Relaxed structures: W2FeB2

Films of W2FeB2 with (100) faces were cut to different thicknesses. Each has the bulk's composition, and bare surfaces. Indices refer to the conventional cell of the ordered crystal (Immm). The in-plane lattice was held at the bulk's, and all atoms relaxed.

W2FeB2 (Immm), relaxed in PBE (GPAW):
{"group": "Immm", "cell": {"a": 3.17, "b": 4.589, "c": 7.139}, "sites": [["B", "4h", 0, 0.2042, 0.5], ["Fe", "2a", 0, 0, 0], ["W", "4j", 0, 0.5, 0.2029]]}

The (100) surface of W2FeB2 (Immm), 6.3 Å film, relaxed in PBE (GPAW) (doubtful):
20
Lattice="4.5892 0 0 0 7.1397 0 0 0 17.7517" pbc="T T F"
Fe 2.295 3.57 6.46
B 1.422 0 6.561
B 3.168 0 6.561
W 0 2.128 6.639
W 0 5.011 6.639
W 2.295 1.504 8.007
W 2.295 5.636 8.007
Fe 0 0 8.071
B 0.945 3.57 8.091
B 3.645 3.57 8.091
B 1.35 0 9.661
B 3.239 0 9.661
W 0 2.066 9.744
Fe 2.295 3.57 9.681
W 0 5.074 9.744
W 2.295 1.442 11.113
W 2.295 5.698 11.113
B 0.873 3.57 11.19
B 3.716 3.57 11.19
Fe 0 0 11.291

The (100) surface of W2FeB2 (Immm), 7.9 Å film, spin-polarized, relaxed in PBE (GPAW):
25
Lattice="4.5892 0 0 0 7.1397 0 0 0 19.3356" pbc="T T F"
Fe 2.295 3.57 6.334
B 0.88 0 6.581
B 3.709 0 6.581
W 0 2.131 6.642
W 0 5.009 6.642
W 2.295 1.416 7.896
W 2.295 5.724 7.896
B 1.013 3.57 8.05
B 3.577 3.57 8.05
Fe 0 0 8.408
B 1.482 0 9.668
B 3.107 0 9.668
W 0 2.164 9.668
Fe 2.295 3.57 9.668
W 0 4.976 9.668
Fe 0 0 10.927
B 1.013 3.57 11.285
B 3.577 3.57 11.285
W 2.295 1.416 11.44
W 2.295 5.724 11.44
W 0 2.131 12.693
W 0 5.009 12.693
B 0.88 0 12.755
B 3.709 0 12.755
Fe 2.295 3.57 13.001

The (100) surface of W2FeB2 (Immm), 9.5 Å film, spin-polarized, relaxed in PBE (GPAW) (doubtful):
30
Lattice="4.5892 0 0 0 7.1397 0 0 0 20.9195" pbc="T T F"
Fe 2.295 3.57 6.315
B 1.406 0 6.585
B 3.183 0 6.585
W 0 2.109 6.636
W 0 5.031 6.636
Fe 0 0 8.118
W 2.295 1.479 8.051
B 0.966 3.57 8.053
B 3.624 3.57 8.053
W 2.295 5.661 8.051
B 1.383 0 9.655
B 3.206 0 9.655
W 0 2.131 9.683
Fe 2.295 3.57 9.67
W 0 5.009 9.683
Fe 0 0 11.249
W 2.295 1.439 11.237
W 2.295 5.701 11.237
B 0.912 3.57 11.265
B 3.678 3.57 11.265
Fe 2.295 3.57 12.801
B 1.329 0 12.867
B 3.26 0 12.867
W 0 2.091 12.869
W 0 5.049 12.869
W 2.295 1.461 14.284
B 0.888 3.57 14.334
B 3.701 3.57 14.334
W 2.295 5.678 14.284
Fe 0 0 14.604

The (100) surface of W2FeB2 (Immm), 11.1 Å film, relaxed in PBE (GPAW) (doubtful):
35
Lattice="4.5892 0 0 0 7.1397 0 0 0 22.5035" pbc="T T F"
Fe 2.295 3.57 6.484
B 1.42 0 6.578
B 3.17 0 6.578
W 0 2.125 6.633
W 0 5.015 6.633
W 2.295 1.49 8.027
W 2.295 5.649 8.027
Fe 0 0 8.078
B 0.953 3.57 8.076
B 3.636 3.57 8.076
B 1.362 0 9.652
B 3.227 0 9.652
W 0 2.116 9.671
Fe 2.295 3.57 9.685
W 0 5.024 9.671
Fe 0 0 11.252
W 2.295 1.434 11.252
B 0.935 3.57 11.252
B 3.654 3.57 11.252
W 2.295 5.706 11.252
W 0 2.116 12.832
Fe 2.295 3.57 12.818
W 0 5.024 12.832
B 1.362 0 12.851
B 3.227 0 12.851
Fe 0 0 14.426
B 0.953 3.57 14.428
B 3.636 3.57 14.428
W 2.295 1.49 14.476
W 2.295 5.649 14.476
B 1.42 0 15.925
B 3.17 0 15.925
W 0 2.125 15.87
W 0 5.015 15.87
Fe 2.295 3.57 16.02
